Relaxed structures: V2Pt3Zn

A uniaxial stress strained V2Pt3Zn along [001]. Positive strain is tensile. The atoms and the rest of the lattice relaxed, so that the only stress is the imposed one.

V2Pt3Zn (P4/mmm), relaxed in LDA (GPAW):
{"group": "P4/mmm", "cell": {"a": 2.692, "c": 11.191}, "sites": [["Pt", "1c", 0.5, 0.5, 0], ["Pt", "2h", 0.5, 0.5, 0.3316], ["V", "2g", 0, 0, 0.1698], ["Zn", "1b", 0, 0, 0.5]]}

V2Pt3Zn (P4/mmm), relaxed in MS0 (VASP):
{"group": "P4/mmm", "cell": {"a": 2.704, "c": 11.318}, "sites": [["Pt", "1c", 0.5, 0.5, 0], ["Pt", "2h", 0.5, 0.5, 0.3317], ["V", "2g", 0, 0, 0.1695], ["Zn", "1b", 0, 0, 0.5]]}

V2Pt3Zn (P4/mmm), relaxed in r2SCAN+SOC (our DFT code):
{"group": "P4/mmm", "cell": {"a": 2.725, "c": 11.345}, "sites": [["Pt", "1c", 0.5, 0.5, 0], ["Pt", "2h", 0.5, 0.5, 0.3315], ["V", "2g", 0, 0, 0.1694], ["Zn", "1b", 0, 0, 0.5]]}

V2Pt3Zn (P4/mmm), relaxed in HSE06 (our DFT code):
{"group": "P4/mmm", "cell": {"a": 2.719, "c": 11.334}, "sites": [["Pt", "1c", 0.5, 0.5, 0], ["Pt", "2h", 0.5, 0.5, 0.3314], ["V", "2g", 0, 0, 0.1689], ["Zn", "1b", 0, 0, 0.5]]}

V2Pt3Zn (P4/mmm), -1.5% uniaxial strain along [001], relaxed in r2SCAN (our DFT code):
{"group": "P4/mmm", "cell": {"a": 2.741, "c": 11.167}, "sites": [["Pt", "1c", 0.5, 0.5, 0], ["Pt", "2h", 0.5, 0.5, 0.3328], ["V", "2g", 0, 0, 0.17], ["Zn", "1b", 0, 0, 0.5]]}

V2Pt3Zn (P4/mmm), -1.5% uniaxial strain along [001], relaxed in PBEsol (our DFT code):
{"group": "P4/mmm", "cell": {"a": 2.726, "c": 11.119}, "sites": [["Pt", "1c", 0.5, 0.5, 0], ["Pt", "2h", 0.5, 0.5, 0.3318], ["V", "2g", 0, 0, 0.1698], ["Zn", "1b", 0, 0, 0.5]]}

V2Pt3Zn (P4/mmm), -1.5% uniaxial strain along [001], relaxed in r2SCAN+SOC (our DFT code):
{"group": "P4/mmm", "cell": {"a": 2.737, "c": 11.175}, "sites": [["Pt", "1c", 0.5, 0.5, 0], ["Pt", "2h", 0.5, 0.5, 0.3327], ["V", "2g", 0, 0, 0.1699], ["Zn", "1b", 0, 0, 0.5]]}

V2Pt3Zn (P4/mmm), -1.5% uniaxial strain along [001], relaxed in HSE06 (our DFT code):
{"group": "P4/mmm", "cell": {"a": 2.729, "c": 11.162}, "sites": [["Pt", "1c", 0.5, 0.5, 0], ["Pt", "2h", 0.5, 0.5, 0.3328], ["V", "2g", 0, 0, 0.1694], ["Zn", "1b", 0, 0, 0.5]]}

V2Pt3Zn (P4/mmm), -1.5% uniaxial strain along [001], relaxed in LDA (SIESTA):
{"group": "P4/mmm", "cell": {"a": 2.706, "c": 11.032}, "sites": [["Pt", "1c", 0.5, 0.5, 0], ["Pt", "2h", 0.5, 0.5, 0.3321], ["V", "2g", 0, 0, 0.1699], ["Zn", "1b", 0, 0, 0.5]]}

V2Pt3Zn (P4/mmm), -0.75% uniaxial strain along [001], relaxed in r2SCAN (our DFT code):
{"group": "P4/mmm", "cell": {"a": 2.734, "c": 11.252}, "sites": [["Pt", "1c", 0.5, 0.5, 0], ["Pt", "2h", 0.5, 0.5, 0.3322], ["V", "2g", 0, 0, 0.1699], ["Zn", "1b", 0, 0, 0.5]]}

V2Pt3Zn (P4/mmm), -0.75% uniaxial strain along [001], relaxed in PBEsol (our DFT code):
{"group": "P4/mmm", "cell": {"a": 2.72, "c": 11.204}, "sites": [["Pt", "1c", 0.5, 0.5, 0], ["Pt", "2h", 0.5, 0.5, 0.3312], ["V", "2g", 0, 0, 0.1697], ["Zn", "1b", 0, 0, 0.5]]}

V2Pt3Zn (P4/mmm), -0.75% uniaxial strain along [001], relaxed in r2SCAN+SOC (our DFT code):
{"group": "P4/mmm", "cell": {"a": 2.731, "c": 11.26}, "sites": [["Pt", "1c", 0.5, 0.5, 0], ["Pt", "2h", 0.5, 0.5, 0.3321], ["V", "2g", 0, 0, 0.1697], ["Zn", "1b", 0, 0, 0.5]]}

V2Pt3Zn (P4/mmm), -0.75% uniaxial strain along [001], relaxed in HSE06 (our DFT code):
{"group": "P4/mmm", "cell": {"a": 2.724, "c": 11.247}, "sites": [["Pt", "1c", 0.5, 0.5, 0], ["Pt", "2h", 0.5, 0.5, 0.3321], ["V", "2g", 0, 0, 0.1691], ["Zn", "1b", 0, 0, 0.5]]}

V2Pt3Zn (P4/mmm), -0.75% uniaxial strain along [001], relaxed in LDA (SIESTA):
{"group": "P4/mmm", "cell": {"a": 2.7, "c": 11.116}, "sites": [["Pt", "1c", 0.5, 0.5, 0], ["Pt", "2h", 0.5, 0.5, 0.3316], ["V", "2g", 0, 0, 0.1697], ["Zn", "1b", 0, 0, 0.5]]}

V2Pt3Zn (P4/mmm), +0.75% uniaxial strain along [001], relaxed in r2SCAN (our DFT code):
{"group": "P4/mmm", "cell": {"a": 2.723, "c": 11.422}, "sites": [["Pt", "1c", 0.5, 0.5, 0], ["Pt", "2h", 0.5, 0.5, 0.3311], ["V", "2g", 0, 0, 0.1694], ["Zn", "1b", 0, 0, 0.5]]}

V2Pt3Zn (P4/mmm), +0.75% uniaxial strain along [001], relaxed in PBEsol (our DFT code):
{"group": "P4/mmm", "cell": {"a": 2.708, "c": 11.373}, "sites": [["Pt", "1c", 0.5, 0.5, 0], ["Pt", "2h", 0.5, 0.5, 0.3301], ["V", "2g", 0, 0, 0.1692], ["Zn", "1b", 0, 0, 0.5]]}

V2Pt3Zn (P4/mmm), +0.75% uniaxial strain along [001], relaxed in r2SCAN+SOC (our DFT code):
{"group": "P4/mmm", "cell": {"a": 2.719, "c": 11.43}, "sites": [["Pt", "1c", 0.5, 0.5, 0], ["Pt", "2h", 0.5, 0.5, 0.3309], ["V", "2g", 0, 0, 0.1692], ["Zn", "1b", 0, 0, 0.5]]}

V2Pt3Zn (P4/mmm), +0.75% uniaxial strain along [001], relaxed in HSE06 (our DFT code):
{"group": "P4/mmm", "cell": {"a": 2.714, "c": 11.417}, "sites": [["Pt", "1c", 0.5, 0.5, 0], ["Pt", "2h", 0.5, 0.5, 0.3307], ["V", "2g", 0, 0, 0.1686], ["Zn", "1b", 0, 0, 0.5]]}

V2Pt3Zn (P4/mmm), +0.75% uniaxial strain along [001], relaxed in LDA (SIESTA):
{"group": "P4/mmm", "cell": {"a": 2.688, "c": 11.284}, "sites": [["Pt", "1c", 0.5, 0.5, 0], ["Pt", "2h", 0.5, 0.5, 0.3306], ["V", "2g", 0, 0, 0.1693], ["Zn", "1b", 0, 0, 0.5]]}

V2Pt3Zn (P4/mmm), +1.5% uniaxial strain along [001], relaxed in r2SCAN (our DFT code):
{"group": "P4/mmm", "cell": {"a": 2.718, "c": 11.507}, "sites": [["Pt", "1c", 0.5, 0.5, 0], ["Pt", "2h", 0.5, 0.5, 0.3305], ["V", "2g", 0, 0, 0.1691], ["Zn", "1b", 0, 0, 0.5]]}

V2Pt3Zn (P4/mmm), +1.5% uniaxial strain along [001], relaxed in PBEsol (our DFT code):
{"group": "P4/mmm", "cell": {"a": 2.703, "c": 11.458}, "sites": [["Pt", "1c", 0.5, 0.5, 0], ["Pt", "2h", 0.5, 0.5, 0.3296], ["V", "2g", 0, 0, 0.1689], ["Zn", "1b", 0, 0, 0.5]]}

V2Pt3Zn (P4/mmm), +1.5% uniaxial strain along [001], relaxed in LDA (GPAW):
{"group": "P4/mmm", "cell": {"a": 2.681, "c": 11.359}, "sites": [["Pt", "1c", 0.5, 0.5, 0], ["Pt", "2h", 0.5, 0.5, 0.3305], ["V", "2g", 0, 0, 0.1693], ["Zn", "1b", 0, 0, 0.5]]}

V2Pt3Zn (P4/mmm), +1.5% uniaxial strain along [001], relaxed in MS0 (VASP):
{"group": "P4/mmm", "cell": {"a": 2.692, "c": 11.488}, "sites": [["Pt", "1c", 0.5, 0.5, 0], ["Pt", "2h", 0.5, 0.5, 0.3305], ["V", "2g", 0, 0, 0.1689], ["Zn", "1b", 0, 0, 0.5]]}

V2Pt3Zn (P4/mmm), +1.5% uniaxial strain along [001], relaxed in r2SCAN+SOC (our DFT code):
{"group": "P4/mmm", "cell": {"a": 2.714, "c": 11.515}, "sites": [["Pt", "1c", 0.5, 0.5, 0], ["Pt", "2h", 0.5, 0.5, 0.3304], ["V", "2g", 0, 0, 0.1689], ["Zn", "1b", 0, 0, 0.5]]}

V2Pt3Zn (P4/mmm), +1.5% uniaxial strain along [001], relaxed in HSE06 (our DFT code):
{"group": "P4/mmm", "cell": {"a": 2.708, "c": 11.502}, "sites": [["Pt", "1c", 0.5, 0.5, 0], ["Pt", "2h", 0.5, 0.5, 0.3301], ["V", "2g", 0, 0, 0.1683], ["Zn", "1b", 0, 0, 0.5]]}

V2Pt3Zn (P4/mmm), +1.5% uniaxial strain along [001], other dimensions held, relaxed in r2SCAN (our DFT code):
{"group": "P4/mmm", "cell": {"a": 2.728, "c": 11.507}, "sites": [["Pt", "1c", 0.5, 0.5, 0], ["Pt", "2h", 0.5, 0.5, 0.3303], ["V", "2g", 0, 0, 0.1692], ["Zn", "1b", 0, 0, 0.5]]}

V2Pt3Zn (P4/mmm), +1.5% uniaxial strain along [001], other dimensions held, relaxed in PBEsol (our DFT code):
{"group": "P4/mmm", "cell": {"a": 2.714, "c": 11.458}, "sites": [["Pt", "1c", 0.5, 0.5, 0], ["Pt", "2h", 0.5, 0.5, 0.3294], ["V", "2g", 0, 0, 0.169], ["Zn", "1b", 0, 0, 0.5]]}

V2Pt3Zn (P4/mmm), +1.5% uniaxial strain along [001], other dimensions held, relaxed in r2SCAN+SOC (our DFT code):
{"group": "P4/mmm", "cell": {"a": 2.725, "c": 11.515}, "sites": [["Pt", "1c", 0.5, 0.5, 0], ["Pt", "2h", 0.5, 0.5, 0.3302], ["V", "2g", 0, 0, 0.169], ["Zn", "1b", 0, 0, 0.5]]}

V2Pt3Zn (P4/mmm), +1.5% uniaxial strain along [001], other dimensions held, relaxed in HSE06 (our DFT code):
{"group": "P4/mmm", "cell": {"a": 2.719, "c": 11.502}, "sites": [["Pt", "1c", 0.5, 0.5, 0], ["Pt", "2h", 0.5, 0.5, 0.3299], ["V", "2g", 0, 0, 0.1683], ["Zn", "1b", 0, 0, 0.5]]}

V2Pt3Zn (P4/mmm), +1.5% uniaxial strain along [001], other dimensions held, relaxed in LDA (SIESTA):
{"group": "P4/mmm", "cell": {"a": 2.693, "c": 11.368}, "sites": [["Pt", "1c", 0.5, 0.5, 0], ["Pt", "2h", 0.5, 0.5, 0.3299], ["V", "2g", 0, 0, 0.1691], ["Zn", "1b", 0, 0, 0.5]]}
